Relaxed structures: Zr3RhNi2Ga3

Films of Zr3RhNi2Ga3 with (10-10) faces were cut to different thicknesses. Each has the bulk's composition, and bare surfaces. Indices refer to the conventional cell of the ordered crystal (P-62m). The in-plane lattice was held at the bulk's, and all atoms relaxed.

Zr3RhNi2Ga3 (P-62m), relaxed in PBEsol:
{"group": "P-62m", "cell": {"a": 6.953, "c": 3.384}, "sites": [["Ga", "3g", 0, 0.7256, 0.5], ["Ni", "2d", "1/3", "2/3", 0.5], ["Rh", "1a", 0, 0, 0], ["Zr", "3f", 0, 0.4004, 0]]}

Zr3RhNi2Ga3 (P-62m), relaxed in r2SCAN+rVV10:
{"group": "P-62m", "cell": {"a": 6.984, "c": 3.389}, "sites": [["Ga", "3g", 0, 0.7255, 0.5], ["Ni", "2d", "1/3", "2/3", 0.5], ["Rh", "1a", 0, 0, 0], ["Zr", "3f", 0, 0.4, 0]]}

The (10-10) surface of Zr3RhNi2Ga3 (P-62m), 6.0 Å film, relaxed in r2SCAN:
9
Lattice="7.0011 0 0 0 3.4035 0 0 0 17.8254" pbc="T T F"
Zr 4.905 0 6.65
Ga 2.479 1.702 7.018
Ni 6.972 1.702 7.023
Zr 0.78 0 8.913
Rh 3.574 0 8.913
Ga 5.442 1.702 8.913
Ga 2.479 1.702 10.807
Ni 6.972 1.702 10.803
Zr 4.905 0 11.175

The (10-10) surface of Zr3RhNi2Ga3 (P-62m), 6.0 Å film, relaxed in PBEsol:
9
Lattice="6.9527 0 0 0 3.384 0 0 0 17.8254" pbc="T T F"
Zr 4.897 0 6.666
Ga 2.466 1.692 7.047
Ni 6.926 1.692 7.032
Zr 0.747 0 8.913
Rh 3.528 0 8.913
Ga 5.387 1.692 8.913
Ga 2.466 1.692 10.778
Ni 6.926 1.692 10.793
Zr 4.897 0 11.16

The (10-10) surface of Zr3RhNi2Ga3 (P-62m), 6.0 Å film, relaxed in r2SCAN+rVV10:
9
Lattice="6.9829 0 0 0 3.3897 0 0 0 17.8254" pbc="T T F"
Zr 4.894 0 6.647
Ga 2.471 1.695 7.014
Ni 6.955 1.695 7.022
Zr 0.779 0 8.913
Rh 3.559 0 8.913
Ga 5.427 1.695 8.913
Ga 2.471 1.695 10.812
Ni 6.955 1.695 10.803
Zr 4.894 0 11.178

The (10-10) surface of Zr3RhNi2Ga3 (P-62m), 12.0 Å film, relaxed in r2SCAN:
18
Lattice="7.0011 0 0 0 3.4035 0 0 0 23.8072" pbc="T T F"
Zr 4.902 0 6.648
Ga 2.453 1.702 6.956
Ni 6.958 1.702 6.978
Zr 0.74 0 8.818
Rh 3.528 0 8.865
Ga 5.433 1.702 8.964
Ga 2.56 1.702 10.52
Ni 0.022 1.702 10.892
Zr 4.909 0 11.351
Zr 1.409 0 12.456
Ni 3.522 1.702 12.915
Ga 6.06 1.702 13.288
Ga 1.932 1.702 14.843
Rh 0.028 0 14.942
Zr 4.241 0 14.989
Ni 3.457 1.702 16.829
Ga 5.954 1.702 16.851
Zr 1.401 0 17.16

The (10-10) surface of Zr3RhNi2Ga3 (P-62m), 12.0 Å film, relaxed in PBEsol:
18
Lattice="6.9527 0 0 0 3.384 0 0 0 23.8072" pbc="T T F"
Zr 4.887 0 6.683
Ga 2.444 1.692 6.988
Ni 6.914 1.692 7.011
Zr 0.726 0 8.844
Rh 3.494 0 8.877
Ga 5.389 1.692 8.986
Ga 2.54 1.692 10.53
Ni 0.02 1.692 10.9
Zr 4.872 0 11.353
Zr 1.396 0 12.454
Ni 3.496 1.692 12.907
Ga 6.016 1.692 13.277
Ga 1.913 1.692 14.821
Rh 0.018 0 14.93
Zr 4.202 0 14.963
Ni 3.438 1.692 16.796
Ga 5.921 1.692 16.819
Zr 1.411 0 17.124

The (10-10) surface of Zr3RhNi2Ga3 (P-62m), 12.0 Å film, relaxed in r2SCAN+rVV10:
18
Lattice="6.9829 0 0 0 3.3897 0 0 0 23.8072" pbc="T T F"
Zr 4.895 0 6.649
Ga 2.446 1.695 6.965
Ni 6.942 1.695 6.986
Zr 0.738 0 8.829
Rh 3.517 0 8.871
Ga 5.418 1.695 8.968
Ga 2.552 1.695 10.524
Ni 0.02 1.695 10.894
Zr 4.896 0 11.35
Zr 1.404 0 12.457
Ni 3.511 1.695 12.913
Ga 6.044 1.695 13.283
Ga 1.926 1.695 14.84
Rh 0.026 0 14.937
Zr 4.229 0 14.979
Ni 3.45 1.695 16.821
Ga 5.938 1.695 16.842
Zr 1.403 0 17.158

The (10-10) surface of Zr3RhNi2Ga3 (P-62m), 17.9 Å film, relaxed in r2SCAN:
27
Lattice="7.0011 0 0 0 3.4035 0 0 0 29.7889" pbc="T T F"
Zr 4.903 0 6.602
Ga 2.448 1.702 6.921
Ni 6.956 1.702 6.939
Zr 0.738 0 8.791
Rh 3.526 0 8.826
Ga 5.428 1.702 8.915
Ga 2.542 1.702 10.49
Ni 0.009 1.702 10.854
Zr 4.897 0 11.296
Zr 1.408 0 12.456
Ni 3.516 1.702 12.873
Ga 6.058 1.702 13.24
Rh 0.012 0 14.894
Zr 4.207 0 14.894
Ga 1.934 1.702 14.894
Ga 6.058 1.702 16.549
Ni 3.516 1.702 16.916
Zr 1.408 0 17.333
Zr 4.897 0 18.493
Ni 0.009 1.702 18.935
Ga 2.542 1.702 19.299
Ga 5.428 1.702 20.874
Zr 0.738 0 20.998
Rh 3.526 0 20.963
Ni 6.956 1.702 22.85
Ga 2.448 1.702 22.868
Zr 4.903 0 23.187

The (10-10) surface of Zr3RhNi2Ga3 (P-62m), 17.9 Å film, relaxed in PBEsol:
27
Lattice="6.9527 0 0 0 3.384 0 0 0 29.7889" pbc="T T F"
Zr 4.888 0 6.658
Ga 2.442 1.692 6.976
Ni 6.914 1.692 6.991
Zr 0.723 0 8.835
Rh 3.495 0 8.86
Ga 5.387 1.692 8.958
Ga 2.524 1.692 10.517
Ni 0.01 1.692 10.883
Zr 4.861 0 11.32
Zr 1.397 0 12.471
Ni 3.487 1.692 12.886
Ga 6.013 1.692 13.249
Rh 0.009 0 14.894
Zr 4.175 0 14.894
Ga 1.918 1.692 14.894
Ga 6.013 1.692 16.54
Ni 3.487 1.692 16.902
Zr 1.397 0 17.318
Zr 4.861 0 18.469
Ni 0.01 1.692 18.906
Ga 2.524 1.692 19.271
Ga 5.387 1.692 20.831
Rh 3.495 0 20.929
Zr 0.723 0 20.954
Ga 2.442 1.692 22.813
Ni 6.914 1.692 22.798
Zr 4.888 0 23.131

The (10-10) surface of Zr3RhNi2Ga3 (P-62m), 17.9 Å film, relaxed in r2SCAN+rVV10:
27
Lattice="6.9829 0 0 0 3.3897 0 0 0 29.7889" pbc="T T F"
Zr 4.896 0 6.611
Ga 2.442 1.695 6.938
Ni 6.941 1.695 6.954
Zr 0.736 0 8.808
Rh 3.515 0 8.839
Ga 5.414 1.695 8.926
Ga 2.536 1.695 10.502
Ni 0.009 1.695 10.864
Zr 4.884 0 11.303
Zr 1.403 0 12.463
Ni 3.505 1.695 12.878
Ga 6.04 1.695 13.243
Rh 0.011 0 14.894
Zr 4.196 0 14.894
Ga 1.929 1.695 14.894
Ga 6.04 1.695 16.546
Ni 3.505 1.695 16.911
Zr 1.403 0 17.326
Zr 4.884 0 18.486
Ni 0.009 1.695 18.925
Ga 2.536 1.695 19.287
Ga 5.414 1.695 20.863
Zr 0.736 0 20.981
Rh 3.515 0 20.95
Ni 6.941 1.695 22.835
Ga 2.442 1.695 22.851
Zr 4.896 0 23.178
